Relaxed structures: TlInSe2

One point defect at a time was put into TlInSe2: Se vacancy; Tl-on-In antisite. The perfect cell has 32 atoms. Its lattice was held, and the atoms relaxed.

A neutral Se vacancy in TlInSe2 (I4/mcm), 32-atom cell, relaxed in PBEsol (Quantum ESPRESSO):
{"group": "Imm2", "cell": {"a": 11.278, "b": 13.618, "c": 11.278}, "sites": [["In", "4d", 0, 0.1251, 0.4953], ["In", "4d", 0, 0.1305, 0.0048], ["In", "4d", 0, 0.375, 0.5018], ["In", "4d", 0, 0.3946, 0.0071], ["Se", "2a", 0, 0, 0.1761], ["Se", "2a", 0, 0, 0.8307], ["Se", "2b", 0, 0.5, 0.8014], ["Se", "4c", 0.1766, 0, 0.4986], ["Se", "4c", 0.1766, 0.5, 0.4958], ["Se", "4d", 0, 0.2468, 0.6753], ["Se", "4d", 0, 0.2527, 0.3219], ["Se", "8e", 0.1725, 0.2595, 0.0008], ["Tl", "8e", 0.2433, 0.1275, 0.753], ["Tl", "8e", 0.245, 0.3763, 0.7497]]}

A neutral Se vacancy in TlInSe2 (I4/mcm), 32-atom cell, relaxed in PBE (CP2K):
{"group": "Imm2", "cell": {"a": 11.737, "b": 13.984, "c": 11.737}, "sites": [["In", "4d", 0, 0.1252, 0.4947], ["In", "4d", 0, 0.1308, 0.0065], ["In", "4d", 0, 0.3751, 0.4981], ["In", "4d", 0, 0.3946, 0.0046], ["Se", "2a", 0, 0, 0.1716], ["Se", "2a", 0, 0, 0.8372], ["Se", "2b", 0, 0.5, 0.8041], ["Se", "4c", 0.1709, 0, 0.4992], ["Se", "4c", 0.1709, 0.5, 0.4938], ["Se", "4d", 0, 0.2481, 0.6679], ["Se", "4d", 0, 0.2517, 0.3262], ["Se", "8e", 0.1674, 0.2595, 0.0012], ["Tl", "8e", 0.2383, 0.1289, 0.7552], ["Tl", "8e", 0.2425, 0.3769, 0.7508]]}

A neutral Tl-on-In antisite in TlInSe2 (I4/mcm), 32-atom cell, relaxed in PBEsol (Quantum ESPRESSO):
{"group": "I-4m2", "cell": {"a": 11.278, "c": 13.618}, "sites": [["In", "2a", 0, 0, 0], ["In", "2b", 0, 0, 0.5], ["In", "2c", 0, 0.5, 0.25], ["In", "4e", 0, 0, 0.2499], ["In", "4f", 0, 0.5, 0.0018], ["Se", "8i", 0, 0.1765, 0.875], ["Se", "8i", 0, 0.1765, 0.375], ["Se", "8i", 0, 0.3205, 0.6199], ["Se", "8i", 0, 0.3227, 0.1261], ["Tl", "2d", 0, 0.5, 0.75], ["Tl", "8g", 0.2499, 0.2499, 0], ["Tl", "8h", 0.2497, 0.2503, 0.75]]}

A neutral Tl-on-In antisite in TlInSe2 (I4/mcm), 32-atom cell, relaxed in PBE (CP2K):
{"group": "I-4m2", "cell": {"a": 11.737, "c": 13.984}, "sites": [["In", "2a", 0, 0, 0], ["In", "2b", 0, 0, 0.5], ["In", "2c", 0, 0.5, 0.25], ["In", "4e", 0, 0, 0.2499], ["In", "4f", 0, 0.5, 0.0021], ["Se", "8i", 0, 0.1707, 0.375], ["Se", "8i", 0, 0.1708, 0.875], ["Se", "8i", 0, 0.3262, 0.6193], ["Se", "8i", 0, 0.3284, 0.1263], ["Tl", "2d", 0, 0.5, 0.75], ["Tl", "8g", 0.2499, 0.2499, 0.5], ["Tl", "8h", 0.2495, 0.2505, 0.25]]}
